Relaxed structures: OsAgS3

Biaxial strain was applied to OsAgS3 in the (0001) plane. Positive strain is tensile. The atoms and the rest of the lattice relaxed, so that the only stress is the imposed one.

OsAgS3 (R3c), -2% biaxial strain in the (0001) plane, relaxed in PBE (VASP):
{"group": "R3c", "cell": {"a": 6.167, "c": 16.455}, "sites": [["Ag", "6a", 0, 0, 0.3005], ["Os", "6a", 0, 0, 0.0068], ["S", "18b", 0.0438, 0.3464, 0.0735]]}

OsAgS3 (R3c), -1% biaxial strain in the (0001) plane, relaxed in PBE (VASP):
{"group": "R3c", "cell": {"a": 6.23, "c": 16.2}, "sites": [["Ag", "6a", 0, 0, 0.2003], ["Os", "6a", 0, 0, 0.4935], ["S", "18b", 0.0115, 0.3763, 0.2594]]}

OsAgS3 (R3c), +1% biaxial strain in the (0001) plane, relaxed in PBE (VASP):
{"group": "R3c", "cell": {"a": 6.356, "c": 15.638}, "sites": [["Ag", "6a", 0, 0, 0.202], ["Os", "6a", 0, 0, 0.496], ["S", "18b", 0.0063, 0.3731, 0.2581]]}

OsAgS3 (R3c), +2% biaxial strain in the (0001) plane, relaxed in PBE (VASP):
{"group": "R3c", "cell": {"a": 6.419, "c": 15.364}, "sites": [["Ag", "6a", 0, 0, 0.2032], ["Os", "6a", 0, 0, 0.4974], ["S", "18b", 0.0038, 0.3718, 0.2572]]}

OsAgS3 (R3c), +2% biaxial strain in the (0001) plane, other dimensions held, relaxed in PBE (VASP):
{"group": "R3c", "cell": {"a": 6.419, "c": 15.925}, "sites": [["Ag", "6a", 0, 0, 0.2988], ["Os", "6a", 0, 0, 0.006], ["S", "18b", 0.0423, 0.3397, 0.0744]]}
